Computed properties of HgFeAl4S8 (F-43m)

The starting structure is that of FeCr2S4 (Fd-3m), with Cr replaced by Al and half of the Fe replaced by Hg in one ordered arrangement.

Method
We optimised the atoms and lattice with plane-wave PBEsol in VASP, keeping the symmetry. For comparison we relaxed it with the machine-learned potential MACE-MPA-0.

Computing times, on virtual CPUs of a shared server
Method | k-points | One run
PBEsol (VASP) | 6×6×6 | 3.4 min on 2 CPUs
r2SCAN+rVV10 (VASP) | 6×6×6 | 11 min on 2 CPUs
MACE-MPA-0 | n/a | under 1 s on 1 CPU
One run is the wall time to compute the 14-atom cell from scratch, at fixed geometry with those k-points, plus any analysis of its bands, orbitals and charges, which differs between methods.

The formation energy's elemental references include the S8 molecule. Bulk HgFeAl4S8 was computed with parallel spins. At its relaxed geometry under PBEsol, one antiparallel start ends within 15 meV per magnetic atom, so the true order is left open.

Structure
The crystal is cubic (F-43m). Its primitive cell in POSCAR format:
HgFeAl4S8
1.0
0 5.0535 5.0535
5.0535 0 5.0535
5.0535 5.0535 0
Al S Fe Hg
4 8 1 1
Direct
0.377 0.8743 0.8743
0.8743 0.8743 0.8743
0.8743 0.377 0.8743
0.8743 0.8743 0.377
0.6691 0.1103 0.1103
0.6328 0.6328 0.6328
0.6328 0.1015 0.6328
0.6328 0.6328 0.1015
0.1103 0.6691 0.1103
0.1103 0.1103 0.6691
0.1015 0.6328 0.6328
0.1103 0.1103 0.1103
0.5 0.5 0.5
0.25 0.25 0.25

Stability
At 0 K, MACE-MPA-0 finds no imaginary vibration at the zone centre.

Properties
Property | Method and value
Formation energy (eV/atom) | PBEsol gives −0.861, MACE-MPA-0 gives −0.797
Spin moment per atom (μB) | PBEsol gives 0.29
Volume per atom (Å³) | PBEsol gives 18.44, MACE-MPA-0 gives 19.04
Bulk modulus (GPa) | MACE-MPA-0 gives 84

It has no band gap in PBEsol, and the states at the Fermi level are mainly Fe d.